Relaxed structures: SiP

In SiP, every Si atom was replaced by Ge or Sn. Each began in the structure of SiP, and the atoms and the lattice relaxed within its symmetry.

GeP (R3m), relaxed in r2SCAN+D3(BJ) (VASP) (doubtful):
{"group": "R3m", "cell": {"a": 3.612, "c": 23.01}, "sites": [["Ge", "3a", 0, 0, 0.0065], ["Ge", "3a", 0, 0, 0.8995], ["P", "3a", 0, 0, 0.5208], ["P", "3a", 0, 0, 0.7185]]}

GeP (R3m), relaxed in rev-vdW-DF2 (Quantum ESPRESSO):
{"group": "R3m", "cell": {"a": 3.649, "c": 22.517}, "sites": [["Ge", "3a", 0, 0, 0.0082], ["Ge", "3a", 0, 0, 0.8978], ["P", "3a", 0, 0, 0.5169], ["P", "3a", 0, 0, 0.7223]]}

SnP (R3m), relaxed in r2SCAN+D3(BJ) (VASP):
{"group": "R3m", "cell": {"a": 3.916, "c": 23.93}, "sites": [["P", "3a", 0, 0, 0.5125], ["P", "3a", 0, 0, 0.7267], ["Sn", "3a", 0, 0, 0.0126], ["Sn", "3a", 0, 0, 0.8934]]}

SnP (R3m), relaxed in rev-vdW-DF2 (Quantum ESPRESSO):
{"group": "R3m", "cell": {"a": 3.955, "c": 23.446}, "sites": [["P", "3a", 0, 0, 0.5083], ["P", "3a", 0, 0, 0.7308], ["Sn", "3a", 0, 0, 0.0145], ["Sn", "3a", 0, 0, 0.8916]]}

GeP (R3m), held on the lattice of SiP, relaxed in r2SCAN+D3(BJ) (VASP):
{"group": "R3m", "cell": {"a": 3.504, "c": 22.862}, "sites": [["Ge", "3a", 0, 0, 0.1005], ["Ge", "3a", 0, 0, 0.9935], ["P", "3a", 0, 0, 0.2796], ["P", "3a", 0, 0, 0.4811]]}

GeP (R3m), held on the lattice of SiP, relaxed in rev-vdW-DF2 (Quantum ESPRESSO):
{"group": "R3m", "cell": {"a": 3.529, "c": 22.755}, "sites": [["Ge", "3a", 0, 0, 0.0073], ["Ge", "3a", 0, 0, 0.8987], ["P", "3a", 0, 0, 0.5165], ["P", "3a", 0, 0, 0.7228]]}

GeP (R3m), held on the lattice of SiP, relaxed in r2SCAN+rVV10 (VASP):
{"group": "R3m", "cell": {"a": 3.512, "c": 23.0}, "sites": [["Ge", "3a", 0, 0, 0.0063], ["Ge", "3a", 0, 0, 0.8997], ["P", "3a", 0, 0, 0.5189], ["P", "3a", 0, 0, 0.7203]]}
